Crystal record: Ru2Pt7 (P-31m)

Ru2Pt7 was modelled from Rh2Pt7 (P-31m) by replacing Rh by Ru.

Structure relaxed by PBEsol in our DFT code. Relaxed separately: the hybrid HSE06 (our DFT code), the machine-learned potential SevenNet-0 and the hybrid HISS (our DFT code).

Computing times, on virtual CPUs of a shared AMD EPYC server
Method | k-points | One run
PBEsol (our DFT code) | 7×7×5 | 32 s on 1 CPU
MS-PBEl (VASP) | 7×7×5 | not given
r2SCAN (Quantum ESPRESSO) | 7×7×5 | not given
HSE06 (our DFT code) | 7×7×5 | 46 s on 6 CPUs
HISS (our DFT code) | 7×7×5 | 49 s on 6 CPUs
SevenNet-0 | n/a | under 1 s on 1 CPU
PBEsol+DMFT (w2dynamics) | 10×10×6 | not given
One run is the wall time to compute the 9-atom cell from scratch, at fixed geometry with those k-points, plus any analysis of its bands, orbitals and charges, which differs between methods. DMFT's k-points and times are for primitive cells, which can have fewer atoms, and one run covers its bands and all the iterations of its loop.

HSE06 tends to make a metal's bands too wide and its moments too large, so a GGA is often nearer to measurement. HISS tends to make a metal's bands too wide and its moments too large, so a GGA is often nearer to measurement. HISS is a doubly range-separated hybrid on PBE, with exact exchange only at middle range. The density of states is a broadened average over interpolated bands, and can be 20% or more from the value at the Fermi level itself.

The crystal is trigonal (P-31m). Its primitive cell in POSCAR format:
Ru2Pt7
1.0
4.7638 0 0
-2.3819 4.1256 0
0 0 6.7067
Ru Pt
2 7
Direct
0.3333 0.6667 0
0.6667 0.3333 0
0 0 0
0.3359 0 0.3277
0.6641 0 0.6723
0 0.3359 0.3277
0 0.6641 0.6723
0.6641 0.6641 0.3277
0.3359 0.3359 0.6723

Property | Method and value
Formation energy (eV/atom) | PBEsol gives 0.017, HSE06 gives 0.029, SevenNet-0 gives 0.044
Volume per atom (Å³) | PBEsol gives 14.65, HSE06 gives 14.70, SevenNet-0 gives 15.40, HISS gives 14.60
Bulk modulus (GPa) | PBEsol gives 300
Density of states at E_F (states/eV per atom) | PBEsol gives 1.46, HSE06 gives 1.06, HISS gives 0.98
Shear modulus (GPa) | PBEsol gives 107
Debye temperature from elasticity (K) | PBEsol gives 319
Highest phonon at Γ (cm⁻¹) | PBEsol gives 197, SevenNet-0 gives 194

It has no band gap in PBEsol, and the states at the Fermi level are mainly Pt d and Ru d. It has none in HSE06 or HISS either. Dynamical mean-field theory (PBEsol+DMFT in w2dynamics; U = 4.7 eV and J = 0.62 eV on Ru d) describes the paramagnet at 600 K. Such results depend on U and J. The paramagnet is a Fermi liquid. It has a mass enhancement of 1.1 and no large unscreened d moment.

At 0 K, PBEsol finds no imaginary vibration at the zone centre, though SevenNet-0 finds it unstable, with imaginary vibration at the zone centre (down to 100i cm⁻¹).